Relaxed structures: MoB

Biaxial strain was applied to MoB in the (100) plane. Positive strain is tensile. The atoms and the rest of the lattice relaxed, so that the only stress is the imposed one.

MoB (I41/amd), relaxed in r2SCAN+rVV10+SOC (our DFT code):
{"group": "I4_1/amd", "origin": 2, "cell": {"a": 3.111, "c": 16.936}, "sites": [["B", "8e", 0, 0.25, 0.0305], ["Mo", "8e", 0, 0.25, 0.1781]]}

MoB (I41/amd), relaxed in OFR2 (VASP):
{"group": "I4_1/amd", "origin": 2, "cell": {"a": 3.112, "c": 16.932}, "sites": [["B", "8e", 0, 0.25, 0.0308], ["Mo", "8e", 0, 0.25, 0.1781]]}

MoB (I41/amd), relaxed in HSE12 (our DFT code):
{"group": "I4_1/amd", "origin": 2, "cell": {"a": 3.097, "c": 16.843}, "sites": [["B", "8e", 0, 0.25, 0.2195], ["Mo", "8e", 0, 0.25, 0.0719]]}

MoB (I41/amd), -0.8% biaxial strain in the (100) plane, relaxed in r2SCAN (our DFT code):
{"group": "Imma", "cell": {"a": 3.09, "b": 3.132, "c": 16.832}, "sites": [["B", "4e", 0, 0.25, 0.2195], ["B", "4e", 0, 0.25, 0.5305], ["Mo", "4e", 0, 0.25, 0.0719], ["Mo", "4e", 0, 0.25, 0.6782]]}

MoB (I41/amd), -0.8% biaxial strain in the (100) plane, relaxed in PBEsol (our DFT code):
{"group": "Imma", "cell": {"a": 3.077, "b": 3.12, "c": 16.751}, "sites": [["B", "4e", 0, 0.25, 0.2807], ["B", "4e", 0, 0.25, 0.9693], ["Mo", "4e", 0, 0.25, 0.428], ["Mo", "4e", 0, 0.25, 0.8219]]}

MoB (I41/amd), -0.8% biaxial strain in the (100) plane, relaxed in r2SCAN+rVV10+SOC (our DFT code):
{"group": "Imma", "cell": {"a": 3.086, "b": 3.128, "c": 16.8}, "sites": [["B", "4e", 0, 0.25, 0.2806], ["B", "4e", 0, 0.25, 0.9694], ["Mo", "4e", 0, 0.25, 0.4279], ["Mo", "4e", 0, 0.25, 0.8219]]}

MoB (I41/amd), -0.8% biaxial strain in the (100) plane, relaxed in OFR2 (VASP):
{"group": "Imma", "cell": {"a": 3.087, "b": 3.13, "c": 16.797}, "sites": [["B", "4e", 0, 0.25, 0.2809], ["B", "4e", 0, 0.25, 0.9691], ["Mo", "4e", 0, 0.25, 0.428], ["Mo", "4e", 0, 0.25, 0.8219]]}

MoB (I41/amd), -0.8% biaxial strain in the (100) plane, relaxed in HSE06 (our DFT code):
{"group": "Imma", "cell": {"a": 3.076, "b": 3.118, "c": 16.737}, "sites": [["B", "4e", 0, 0.25, 0.2806], ["B", "4e", 0, 0.25, 0.9695], ["Mo", "4e", 0, 0.25, 0.428], ["Mo", "4e", 0, 0.25, 0.822]]}

MoB (I41/amd), +0.8% biaxial strain in the (100) plane, relaxed in r2SCAN (our DFT code):
{"group": "Imma", "cell": {"a": 3.099, "b": 3.14, "c": 17.103}, "sites": [["B", "4e", 0, 0.25, 0.2803], ["B", "4e", 0, 0.25, 0.9697], ["Mo", "4e", 0, 0.25, 0.4282], ["Mo", "4e", 0, 0.25, 0.8217]]}

MoB (I41/amd), +0.8% biaxial strain in the (100) plane, relaxed in PBEsol (our DFT code):
{"group": "Imma", "cell": {"a": 3.086, "b": 3.127, "c": 17.022}, "sites": [["B", "4e", 0, 0.25, 0.2804], ["B", "4e", 0, 0.25, 0.9696], ["Mo", "4e", 0, 0.25, 0.4281], ["Mo", "4e", 0, 0.25, 0.8218]]}

MoB (I41/amd), +0.8% biaxial strain in the (100) plane, relaxed in r2SCAN+rVV10+SOC (our DFT code):
{"group": "Imma", "cell": {"a": 3.095, "b": 3.136, "c": 17.071}, "sites": [["B", "4e", 0, 0.25, 0.2196], ["B", "4e", 0, 0.25, 0.5304], ["Mo", "4e", 0, 0.25, 0.0719], ["Mo", "4e", 0, 0.25, 0.6782]]}

MoB (I41/amd), +0.8% biaxial strain in the (100) plane, relaxed in OFR2 (VASP):
{"group": "Imma", "cell": {"a": 3.095, "b": 3.137, "c": 17.068}, "sites": [["B", "4e", 0, 0.25, 0.2193], ["B", "4e", 0, 0.25, 0.5307], ["Mo", "4e", 0, 0.25, 0.0719], ["Mo", "4e", 0, 0.25, 0.6782]]}

MoB (I41/amd), +0.8% biaxial strain in the (100) plane, relaxed in HSE06 (our DFT code):
{"group": "Imma", "cell": {"a": 3.086, "b": 3.125, "c": 17.007}, "sites": [["B", "4e", 0, 0.25, 0.2803], ["B", "4e", 0, 0.25, 0.9697], ["Mo", "4e", 0, 0.25, 0.4282], ["Mo", "4e", 0, 0.25, 0.8218]]}

MoB (I41/amd), +1.6% biaxial strain in the (100) plane, relaxed in r2SCAN (our DFT code):
{"group": "Imma", "cell": {"a": 3.084, "b": 3.165, "c": 17.239}, "sites": [["B", "4e", 0, 0.25, 0.2801], ["B", "4e", 0, 0.25, 0.9698], ["Mo", "4e", 0, 0.25, 0.4283], ["Mo", "4e", 0, 0.25, 0.8215]]}

MoB (I41/amd), +1.6% biaxial strain in the (100) plane, relaxed in PBEsol (our DFT code):
{"group": "Imma", "cell": {"a": 3.07, "b": 3.152, "c": 17.157}, "sites": [["B", "4e", 0, 0.25, 0.2197], ["B", "4e", 0, 0.25, 0.5303], ["Mo", "4e", 0, 0.25, 0.0718], ["Mo", "4e", 0, 0.25, 0.6784]]}

MoB (I41/amd), +1.6% biaxial strain in the (100) plane, relaxed in LDA (Quantum ESPRESSO):
{"group": "Imma", "cell": {"a": 3.053, "b": 3.135, "c": 17.067}, "sites": [["B", "4e", 0, 0.25, 0.2801], ["B", "4e", 0, 0.25, 0.9699], ["Mo", "4e", 0, 0.25, 0.4281], ["Mo", "4e", 0, 0.25, 0.8217]]}

MoB (I41/amd), +1.6% biaxial strain in the (100) plane, relaxed in r2SCAN+rVV10+SOC (our DFT code):
{"group": "Imma", "cell": {"a": 3.079, "b": 3.161, "c": 17.207}, "sites": [["B", "4e", 0, 0.25, 0.2197], ["B", "4e", 0, 0.25, 0.5303], ["Mo", "4e", 0, 0.25, 0.0718], ["Mo", "4e", 0, 0.25, 0.6784]]}

MoB (I41/amd), +1.6% biaxial strain in the (100) plane, relaxed in OFR2 (VASP):
{"group": "Imma", "cell": {"a": 3.08, "b": 3.162, "c": 17.203}, "sites": [["B", "4e", 0, 0.25, 0.2806], ["B", "4e", 0, 0.25, 0.9694], ["Mo", "4e", 0, 0.25, 0.4282], ["Mo", "4e", 0, 0.25, 0.8217]]}

MoB (I41/amd), +1.6% biaxial strain in the (100) plane, relaxed in HSE06 (our DFT code):
{"group": "Imma", "cell": {"a": 3.071, "b": 3.15, "c": 17.142}, "sites": [["B", "4e", 0, 0.25, 0.2802], ["B", "4e", 0, 0.25, 0.9698], ["Mo", "4e", 0, 0.25, 0.4283], ["Mo", "4e", 0, 0.25, 0.8216]]}

MoB (I41/amd), +1.6% biaxial strain in the (100) plane, relaxed in HSE12 (our DFT code):
{"group": "Imma", "cell": {"a": 3.067, "b": 3.146, "c": 17.114}, "sites": [["B", "4e", 0, 0.25, 0.2803], ["B", "4e", 0, 0.25, 0.9697], ["Mo", "4e", 0, 0.25, 0.4283], ["Mo", "4e", 0, 0.25, 0.8217]]}

MoB (I41/amd), +1.6% biaxial strain in the (100) plane, other dimensions held, relaxed in r2SCAN (our DFT code):
{"group": "Imma", "cell": {"a": 3.115, "b": 3.165, "c": 17.239}, "sites": [["B", "4e", 0, 0.25, 0.2802], ["B", "4e", 0, 0.25, 0.9698], ["Mo", "4e", 0, 0.25, 0.4284], ["Mo", "4e", 0, 0.25, 0.8215]]}

MoB (I41/amd), +1.6% biaxial strain in the (100) plane, other dimensions held, relaxed in PBEsol (our DFT code):
{"group": "Imma", "cell": {"a": 3.102, "b": 3.152, "c": 17.157}, "sites": [["B", "4e", 0, 0.25, 0.2803], ["B", "4e", 0, 0.25, 0.9697], ["Mo", "4e", 0, 0.25, 0.4283], ["Mo", "4e", 0, 0.25, 0.8216]]}

MoB (I41/amd), +1.6% biaxial strain in the (100) plane, other dimensions held, relaxed in r2SCAN+rVV10+SOC (our DFT code):
{"group": "Imma", "cell": {"a": 3.111, "b": 3.161, "c": 17.207}, "sites": [["B", "4e", 0, 0.25, 0.2803], ["B", "4e", 0, 0.25, 0.9697], ["Mo", "4e", 0, 0.25, 0.4283], ["Mo", "4e", 0, 0.25, 0.8216]]}

MoB (I41/amd), +1.6% biaxial strain in the (100) plane, other dimensions held, relaxed in OFR2 (VASP):
{"group": "Imma", "cell": {"a": 3.112, "b": 3.162, "c": 17.203}, "sites": [["B", "4e", 0, 0.25, 0.2807], ["B", "4e", 0, 0.25, 0.9693], ["Mo", "4e", 0, 0.25, 0.4283], ["Mo", "4e", 0, 0.25, 0.8216]]}

MoB (I41/amd), +1.6% biaxial strain in the (100) plane, other dimensions held, relaxed in HSE06 (our DFT code):
{"group": "Imma", "cell": {"a": 3.101, "b": 3.15, "c": 17.142}, "sites": [["B", "4e", 0, 0.25, 0.2198], ["B", "4e", 0, 0.25, 0.5302], ["Mo", "4e", 0, 0.25, 0.0717], ["Mo", "4e", 0, 0.25, 0.6784]]}
